Computed properties of SnPt3SSe7 (Pm)

The starting structure is that of PtSe2 (P-3m1), with 1/4 of the Pt replaced by Sn and 1/8 of the Se replaced by S in one ordered arrangement.

Structure relaxed by PBE+D3(BJ) in a DFT program. Relaxed separately: r2SCAN+D3(BJ)-ATM.

Computing times, on virtual CPUs of a shared Intel Xeon (Granite Rapids) server
Method | k-points | One run
PBE+D3(BJ) | 5×9×3 | 4.2 min on 1 CPU
r2SCAN+D3(BJ)-ATM | 5×9×3 | 2.6 min on 2 CPUs
One run is the wall time to compute the 12-atom cell from scratch, at fixed geometry with those k-points, plus any analysis of its bands, orbitals and charges, which differs between methods.

The density of states is a broadened average over interpolated bands, and can be 20% or more from the value at the Fermi level itself. Spin-orbit coupling is left out of the properties listed below, though the crystal holds Pt. The formation energy's elemental references include the S8 molecule.

data_SnPt3SSe7
_symmetry_space_group_name_H-M 'Pm'
_symmetry_Int_Tables_number 6
_cell_length_a 6.521
_cell_length_b 3.769
_cell_length_c 10.209
_cell_angle_alpha 90
_cell_angle_beta 90.46
_cell_angle_gamma 90
loop_
_atom_site_label
_atom_site_fract_x
_atom_site_fract_y
_atom_site_fract_z
S1 0.6671 0.5 0.8839
Se1 0.1476 0 0.365
Se2 0.3333 0.5 0.118
Se3 0.163 0 0.8716
Se4 0.3146 0.5 0.6485
Se5 0.6864 0.5 0.3541
Se6 0.8354 0 0.1244
Se7 0.8528 0 0.6385
Sn1 0.5006 0 0.5016
Pt1 0.9953 0.5 0.997
Pt2 0.0002 0.5 0.5018
Pt3 0.5036 0 0.9956

Property | Method and value
Band gap (eV) | PBE+D3(BJ) gives 0.00, r2SCAN+D3(BJ)-ATM gives 0.46
Formation energy (eV/atom) | PBE+D3(BJ) gives −0.381, r2SCAN+D3(BJ)-ATM gives −0.456
Volume per atom (Å³) | PBE+D3(BJ) gives 20.91, r2SCAN+D3(BJ)-ATM gives 22.73
Density of states within 0.4 eV of E_F (states/eV per atom) | PBE+D3(BJ) gives 0.20

It has no band gap in PBE+D3(BJ), and the states at the Fermi level are mainly Se p and Pt d. The tight-binding model GFN1-xTB has no result, as it relaxes the crystal to another structure.